Relaxed structures: HfZrInAl

In HfZrInAl, one In atom in 8 was replaced by Cd or Sn. All runs used one cell of 32 atoms, in which the atoms and the lattice relaxed.

HfZrInAl (P4mm), relaxed in r2SCAN+rVV10:
{"group": "P4mm", "cell": {"a": 3.044, "c": 8.658}, "sites": [["Al", "1b", 0.5, 0.5, 0.7743], ["Hf", "1a", 0, 0, 0.0029], ["In", "1b", 0.5, 0.5, 0.2693], ["Zr", "1a", 0, 0, 0.5396]]}

HfZrInAl (P4mm), relaxed in HSE03:
{"group": "P4mm", "cell": {"a": 3.059, "c": 8.696}, "sites": [["Al", "1b", 0.5, 0.5, 0.7734], ["Hf", "1a", 0, 0, 0.0023], ["In", "1b", 0.5, 0.5, 0.2704], ["Zr", "1a", 0, 0, 0.5402]]}

Cd substituting for In in HfZrInAl (P4mm), 1 in 8, relaxed in r2SCAN:
{"group": "I4mm", "cell": {"a": 8.616, "c": 17.442}, "sites": [["Al", "2a", 0, 0, 0.113], ["Al", "2a", 0, 0, 0.6129], ["Al", "4b", 0, 0.5, 0.1129], ["Al", "8c", 0.2499, 0.2499, 0.6129], ["Cd", "2a", 0, 0, 0.3654], ["Hf", "8d", 0, 0.2497, 0.9988], ["Hf", "8d", 0, 0.2501, 0.4993], ["In", "2a", 0, 0, 0.8653], ["In", "4b", 0, 0.5, 0.3653], ["In", "8c", 0.2471, 0.2471, 0.3653], ["Zr", "8d", 0, 0.2498, 0.73], ["Zr", "8d", 0, 0.2501, 0.2293]]}

Cd substituting for In in HfZrInAl (P4mm), 1 in 8, relaxed in PBEsol:
{"group": "I4mm", "cell": {"a": 8.551, "c": 17.266}, "sites": [["Al", "2a", 0, 0, 0.1132], ["Al", "2a", 0, 0, 0.6131], ["Al", "4b", 0, 0.5, 0.1131], ["Al", "8c", 0.2499, 0.2499, 0.6131], ["Cd", "2a", 0, 0, 0.3652], ["Hf", "8d", 0, 0.2497, 0.9984], ["Hf", "8d", 0, 0.2502, 0.4989], ["In", "2a", 0, 0, 0.865], ["In", "4b", 0, 0.5, 0.365], ["In", "8c", 0.247, 0.247, 0.365], ["Zr", "8d", 0, 0.2498, 0.7304], ["Zr", "8d", 0, 0.2501, 0.2298]]}

Cd substituting for In in HfZrInAl (P4mm), 1 in 8, relaxed in r2SCAN+rVV10:
{"group": "I4mm", "cell": {"a": 8.587, "c": 17.379}, "sites": [["Al", "2a", 0, 0, 0.1129], ["Al", "2a", 0, 0, 0.6129], ["Al", "4b", 0, 0.5, 0.1128], ["Al", "8c", 0.2499, 0.2499, 0.6128], ["Cd", "2a", 0, 0, 0.3654], ["Hf", "8d", 0, 0.2497, 0.9985], ["Hf", "8d", 0, 0.2501, 0.499], ["In", "2a", 0, 0, 0.8653], ["In", "4b", 0, 0.5, 0.3653], ["In", "8c", 0.2471, 0.2471, 0.3653], ["Zr", "8d", 0, 0.2498, 0.7303], ["Zr", "8d", 0, 0.25, 0.2296]]}

Cd substituting for In in HfZrInAl (P4mm), 1 in 8, relaxed in HSE06:
{"group": "I4mm", "cell": {"a": 8.624, "c": 17.458}, "sites": [["Al", "2a", 0, 0, 0.1133], ["Al", "2a", 0, 0, 0.6134], ["Al", "4b", 0, 0.5, 0.1133], ["Al", "8c", 0.2499, 0.2499, 0.6133], ["Cd", "2a", 0, 0, 0.3649], ["Hf", "8d", 0, 0.2497, 0.9989], ["Hf", "8d", 0, 0.2502, 0.4995], ["In", "2a", 0, 0, 0.8648], ["In", "4b", 0, 0.5, 0.3648], ["In", "8c", 0.2471, 0.2471, 0.3648], ["Zr", "8d", 0, 0.2498, 0.73], ["Zr", "8d", 0, 0.2502, 0.2292]]}

Cd substituting for In in HfZrInAl (P4mm), 1 in 8, relaxed in HSE03:
{"group": "I4mm", "cell": {"a": 8.631, "c": 17.465}, "sites": [["Al", "2a", 0, 0, 0.1134], ["Al", "2a", 0, 0, 0.6134], ["Al", "4b", 0, 0.5, 0.1133], ["Al", "8c", 0.2499, 0.2499, 0.6133], ["Cd", "2a", 0, 0, 0.3649], ["Hf", "8d", 0, 0.2497, 0.9989], ["Hf", "8d", 0, 0.2502, 0.4995], ["In", "2a", 0, 0, 0.8648], ["In", "4b", 0, 0.5, 0.3648], ["In", "8c", 0.2471, 0.2471, 0.3648], ["Zr", "8d", 0, 0.2498, 0.7299], ["Zr", "8d", 0, 0.2502, 0.2291]]}

Sn substituting for In in HfZrInAl (P4mm), 1 in 8, relaxed in r2SCAN:
{"group": "I4mm", "cell": {"a": 8.652, "c": 17.329}, "sites": [["Al", "2a", 0, 0, 0.1129], ["Al", "2a", 0, 0, 0.6127], ["Al", "4b", 0, 0.5, 0.1128], ["Al", "8c", 0.2499, 0.2499, 0.1129], ["Hf", "8d", 0, 0.2498, 0.4983], ["Hf", "8d", 0, 0.2504, 0.9991], ["In", "2a", 0, 0, 0.8653], ["In", "4b", 0, 0.5, 0.3653], ["In", "8c", 0.2468, 0.2468, 0.8653], ["Sn", "2a", 0, 0, 0.3656], ["Zr", "8d", 0, 0.2498, 0.2305], ["Zr", "8d", 0, 0.2504, 0.7295]]}

Sn substituting for In in HfZrInAl (P4mm), 1 in 8, relaxed in PBEsol:
{"group": "I4mm", "cell": {"a": 8.59, "c": 17.155}, "sites": [["Al", "2a", 0, 0, 0.1132], ["Al", "2a", 0, 0, 0.6129], ["Al", "4b", 0, 0.5, 0.1131], ["Al", "8c", 0.2499, 0.2499, 0.1131], ["Hf", "8d", 0, 0.2498, 0.498], ["Hf", "8d", 0, 0.2504, 0.9988], ["In", "2a", 0, 0, 0.865], ["In", "4b", 0, 0.5, 0.365], ["In", "8c", 0.2469, 0.2469, 0.865], ["Sn", "2a", 0, 0, 0.3652], ["Zr", "8d", 0, 0.2497, 0.2308], ["Zr", "8d", 0, 0.2503, 0.7298]]}

Sn substituting for In in HfZrInAl (P4mm), 1 in 8, relaxed in r2SCAN+rVV10:
{"group": "I4mm", "cell": {"a": 8.624, "c": 17.267}, "sites": [["Al", "2a", 0, 0, 0.1129], ["Al", "2a", 0, 0, 0.6126], ["Al", "4b", 0, 0.5, 0.1128], ["Al", "8c", 0.2499, 0.2499, 0.1128], ["Hf", "8d", 0, 0.2498, 0.498], ["Hf", "8d", 0, 0.2504, 0.9988], ["In", "2a", 0, 0, 0.8653], ["In", "4b", 0, 0.5, 0.3653], ["In", "8c", 0.2468, 0.2468, 0.8653], ["Sn", "2a", 0, 0, 0.3656], ["Zr", "8d", 0, 0.2498, 0.2308], ["Zr", "8d", 0, 0.2504, 0.7298]]}

Sn substituting for In in HfZrInAl (P4mm), 1 in 8, relaxed in HSE06:
{"group": "I4mm", "cell": {"a": 8.657, "c": 17.335}, "sites": [["Al", "2a", 0, 0, 0.1134], ["Al", "2a", 0, 0, 0.6131], ["Al", "4b", 0, 0.5, 0.1133], ["Al", "8c", 0.2499, 0.2499, 0.1133], ["Hf", "8d", 0, 0.2498, 0.4982], ["Hf", "8d", 0, 0.2504, 0.9991], ["In", "2a", 0, 0, 0.8648], ["In", "4b", 0, 0.5, 0.3648], ["In", "8c", 0.2468, 0.2468, 0.8648], ["Sn", "2a", 0, 0, 0.365], ["Zr", "8d", 0, 0.2497, 0.2307], ["Zr", "8d", 0, 0.2504, 0.7296]]}

Sn substituting for In in HfZrInAl (P4mm), 1 in 8, relaxed in HSE03:
{"group": "I4mm", "cell": {"a": 8.663, "c": 17.344}, "sites": [["Al", "2a", 0, 0, 0.1134], ["Al", "2a", 0, 0, 0.6131], ["Al", "4b", 0, 0.5, 0.1133], ["Al", "8c", 0.2499, 0.2499, 0.1133], ["Hf", "8d", 0, 0.2498, 0.4982], ["Hf", "8d", 0, 0.2504, 0.9991], ["In", "2a", 0, 0, 0.8648], ["In", "4b", 0, 0.5, 0.3648], ["In", "8c", 0.2468, 0.2468, 0.8648], ["Sn", "2a", 0, 0, 0.365], ["Zr", "8d", 0, 0.2497, 0.2306], ["Zr", "8d", 0, 0.2504, 0.7295]]}
